Relaxed structures: PbCd3S3Se

One point defect at a time was put into PbCd3S3Se: Se vacancy (site 2 of 2); Pb vacancy (next to 2 S and 2 Se). The perfect cell has 32 atoms. Its lattice was held, and the atoms relaxed.

PbCd3S3Se (Cm), relaxed in PBEsol:
{"group": "Cm", "cell": {"a": 28.563, "b": 4.245, "c": 7.512, "beta": 104.68}, "sites": [["Cd", "2a", 0.005, 0.5, 0.1718], ["Cd", "2a", 0.1193, 0, 0.476], ["Cd", "2a", 0.1197, 0.5, 0.9655], ["Cd", "2a", 0.2479, 0, 0.9148], ["Cd", "2a", 0.3761, 0.5, 0.1651], ["Cd", "2a", 0.3805, 0, 0.7253], ["Pb", "2a", 0.2557, 0.5, 0.4473], ["Pb", "2a", 0.4903, 0.5, 0.6359], ["S", "2a", 0.0937, 0, 0.778], ["S", "2a", 0.0959, 0.5, 0.278], ["S", "2a", 0.2111, 0, 0.5729], ["S", "2a", 0.3406, 0, 0.9913], ["S", "2a", 0.4664, 0.5, 0.2366], ["S", "2a", 0.4711, 0, 0.8314], ["Se", "2a", 0.2162, 0.5, 0.0552], ["Se", "2a", 0.3645, 0.5, 0.509]]}

A neutral Se vacancy (site 2 of 2) in PbCd3S3Se (Cm), 32-atom cell, relaxed in PBEsol:
31
Lattice="0 8.4908 0 1.8975 -4.2454 -7.2679 -14.2813 2.1227 0.0131" pbc="T T T"
Cd -1.689 4.232 -6.872
Se -6.276 4.253 -6.837
Se -6.284 -0.009 -6.72
Cd -12.636 0.015 -6.067
Cd -12.649 4.213 -6.091
Cd -2.03 -0.048 -5.823
S 0.394 4.235 -5.583
S 0.462 -0.008 -5.338
S -10.241 4.256 -5.26
S -10.23 -0.015 -5.211
Pb -5.767 4.218 -3.972
Pb -5.871 0.025 -3.875
Cd -9.912 2.148 -3.794
Cd -9.804 6.338 -3.81
Se -2.931 -0.141 -3.316
S -7.442 2.254 -3.101
S -7.334 6.261 -3.111
Pb -13.533 6.282 -2.606
Pb 0.17 -0.024 -2.519
Cd -3.011 5.855 -2.25
Cd -3.024 3.121 -2.001
S -11.238 2.134 -1.602
S -10.948 6.351 -1.501
S -0.693 2.315 -1.286
S -0.569 6.085 -1.314
Cd -7.062 2.152 -0.602
Cd -7.049 6.338 -0.581
Cd -10.752 4.178 -0.155
Cd -10.766 8.55 -0.203
S -4.567 2.208 -0.094
S -4.553 6.241 -0.057

A neutral Pb vacancy (next to 2 S and 2 Se) in PbCd3S3Se (Cm), 32-atom cell, spin-polarized, relaxed in PBEsol:
31
Lattice="0 8.4908 0 1.8975 -4.2454 -7.2679 -14.2813 2.1227 0.0131" pbc="T T T"
Se -6.177 0.002 -6.911
Se -6.168 4.233 -6.513
Cd -12.684 0.02 -6.06
Cd -2.125 -0.004 -6.043
Cd -12.63 4.229 -6.038
Cd -2.052 4.241 -5.814
S 0.356 0.007 -5.395
S -10.204 0.025 -5.319
S -10.175 4.243 -5.298
S 0.472 4.243 -5.317
Pb -6.14 -0.002 -4.168
Cd -9.636 2.128 -3.875
Cd -9.685 6.386 -3.894
Se -3.598 4.237 -3.69
Se -3.466 -0.011 -3.605
S -7.16 2.136 -3.193
S -7.206 6.367 -3.198
Pb -13.577 2.104 -2.521
Pb 0.573 4.251 -2.483
Cd -3.088 2.262 -2.104
Cd -3.084 6.208 -2.101
S -10.882 2.123 -1.603
S -10.993 6.394 -1.642
S -0.641 2.054 -1.321
S -0.654 6.421 -1.296
Cd -6.999 6.596 -0.651
Cd -7.012 1.882 -0.647
Cd -10.701 4.27 -0.232
Cd -10.49 8.488 -0.17
S -4.509 2.073 0
S -4.507 6.409 -0.001
